Computed properties of Y5P4S (I4/m)

The starting structure is a calculated one from the Alexandria database (agm006088162).

The geometry is from r2SCAN (our DFT code, 500 eV cutoff) under symmetry constraints. Values from PBEsol (our DFT code) and the machine-learned potential SevenNet-0 follow a separate relaxation.

Computing times, on virtual CPUs of a shared AMD EPYC server
Method | k-points | One run
r2SCAN (our DFT code) | 6×6×6 | 42 s on 1 CPU
r2SCAN (VASP) | 6×6×6 | not given
PBEsol (our DFT code) | 6×6×6 | 34 s on 1 CPU
TASK (VASP) | 6×6×6 | not given
r2SCAN (our DFT code, second run) | 6×6×6 | 28 s on 1 CPU
HISS (our DFT code) | 6×6×6 | 44 s on 6 CPUs
HSE06 (our DFT code) | 6×6×6 | 61 s on 6 CPUs
SevenNet-0 | n/a | under 1 s on 1 CPU
One run is the wall time to compute the 10-atom cell from scratch, at fixed geometry with those k-points, plus any analysis of its bands, orbitals and charges, which differs between methods.

The formation energy's elemental references include orthorhombic P and the S8 molecule. The density of states is a broadened average over interpolated bands, and can be 20% or more from the value at the Fermi level itself.

Property | Method and value
Formation energy (eV/atom) | r2SCAN gives −2.036, PBEsol gives −1.836, SevenNet-0 gives −1.763
Volume per atom (Å³) | r2SCAN gives 22.56, PBEsol gives 21.69, SevenNet-0 gives 22.59
Bulk modulus (GPa) | PBEsol gives 95, SevenNet-0 gives 89
Density of states at E_F (states/eV per atom) | r2SCAN gives 0.17, PBEsol gives 0.17
Shear modulus (GPa) | PBEsol gives 65, SevenNet-0 gives 45
Debye temperature from elasticity (K) | PBEsol gives 444, SevenNet-0 gives 376
Highest phonon at Γ (cm⁻¹) | PBEsol gives 306, SevenNet-0 gives 293

It has no band gap in r2SCAN, and the states at the Fermi level are mainly Y d. It has none in HISS or HSE06 either.

At 0 K, PBEsol finds no imaginary vibration at the zone centre.

{"space_group": "I4/m (No. 87)", "abc_angstrom": [8.936, 8.936, 5.65], "angles": [90, 90, 90], "sites": [["P", "8h", 0.2984, 0.1006, 0], ["S", "2b", 0, 0, 0.5], ["Y", "2a", 0, 0, 0], ["Y", "8h", 0.1962, 0.3983, 0]]}